Magnetic moments of Cs2Fe2O3 (I213)

The starting structure is that of Rb2Pb2O3 (I213), with Pb replaced by Fe, and Rb replaced by Cs.

Method
VASP relaxed the atoms and the lattice in PBE+U, with PBE PAW potentials (O, Fe_pv, Cs_sv), a 520 eV cutoff, Gaussian smearing of 0.05 eV, U = 5.3 eV on Fe d and 3×3×3 k-points along the computed cell's own vectors. r2SCAN was run once at that geometry, with no U, from the same starting spins. The spins are collinear and spin–orbit coupling is left out, so no moment has an orbital part. An atom's moment is the part within a sphere round it, so the atoms' moments needn't add up to the cell's. In a test, such moments on V to Ni lay typically 0.2 to 0.4 μB from measured ordered moments. In a test, a search of spin orders like the one below ended with antiparallel spins for three in four known antiferromagnets, and with parallel ones for seven in eight ferromagnets.

Computing times, on virtual CPUs of a shared Intel Xeon server
Method | k-points | Work | Runs | Total CPU time
PBE+U (VASP) | 3×3×3 | 1 cell of 28 atoms, relaxed | 9 | 7.2 h
r2SCAN (VASP) | 3×3×3 | 1 cell of 28 atoms, fixed geometry | 1 | 67 min
A total includes any relaxation, mostly from another method's geometry, and further runs for band edges, spin states, other properties or references, whose cells and meshes can differ.

The atoms moved far, or the cell changed much in shape, as it relaxed. So its bonds may not be those of the starting structure. The PBE+U formation energy is against the pure elements, each relaxed by the same method but with no U on Fe. It includes the fitted corrections of Wang et al. (2021) that the Materials Project uses: −0.687 eV for each O and −2.256 eV for each Fe. In a test on known compounds, such values lay typically 0.05 eV per atom from measured enthalpies, and over 0.18 in one case of ten. It doesn't show whether the crystal is stable against other compounds.

Structure
The crystal is cubic (I213). Its 28-atom cell in fractional coordinates:
a, b, c = 8.884, 8.884, 8.884 Å; α, β, γ = 90°, 90°, 90°
O 0.5 0.475 0.75
O 0.5 0.025 0.25
O 0.25 0.5 0.475
O 0.75 0.5 0.025
O 0.525 0.75 0.5
O 0.975 0.25 0.5
O 0 0.975 0.25
O 0 0.525 0.75
O 0.75 0 0.975
O 0.25 0 0.525
O 0.025 0.25 0
O 0.475 0.75 0
Fe 0.9332 0.0668 0.0668
Fe 0.9332 0.4332 0.9332
Fe 0.5668 0.9332 0.0668
Fe 0.0668 0.0668 0.4332
Fe 0.4332 0.5668 0.5668
Fe 0.4332 0.9332 0.4332
Fe 0.0668 0.4332 0.5668
Fe 0.5668 0.5668 0.9332
Cs 0.7218 0.2782 0.2782
Cs 0.7218 0.2218 0.7218
Cs 0.7782 0.7218 0.2782
Cs 0.2782 0.2782 0.2218
Cs 0.2218 0.7782 0.7782
Cs 0.2218 0.7218 0.2218
Cs 0.2782 0.2218 0.7782
Cs 0.7782 0.7782 0.7218

Spin moments in μB, in the same order of atoms:
PBE+U: 0.00 0.00 0.00 0.00 0.00 0.00 0.00 0.00 0.00 0.00 0.00 0.00 3.64 −3.64 −3.64 −3.64 −3.64 3.64 3.64 3.64 0.00 0.00 0.00 0.00 0.00 0.00 0.00 0.00
r2SCAN: 0.00 0.00 0.00 0.00 0.00 0.00 0.00 0.00 0.00 0.00 0.00 0.00 3.46 −3.46 −3.46 −3.46 −3.46 3.46 3.46 3.46 0.00 0.00 0.00 0.00 0.00 0.00 0.00 0.00

Results
Property | Method and value
Net spin moment of the 28-atom cell | PBE+U gives 0.00 μB, r2SCAN gives 0.00 μB
Formation energy | PBE+U gives −1.492 eV/atom
Volume | PBE+U gives 25.05 Å³ per atom

In PBE+U the state given has antiparallel spins that cancel, and a gap at the computed k-points. Its spins started with sizes of 5 μB on Fe. The cell was doubled to hold this order. The crystal was first relaxed from a start with parallel spins, and two other patterns of signs were then tried at that geometry. The lower lay 83 meV per atom of Fe below the first state, so it was relaxed in its turn and is the one given. The first had parallel spins, with a net moment of 32.00 μB for this cell. An order that wasn't tried may lie lower. The relaxation kept the symmetry of the atoms and their starting spins. Any distortions of under 0.02 Å were then averaged out.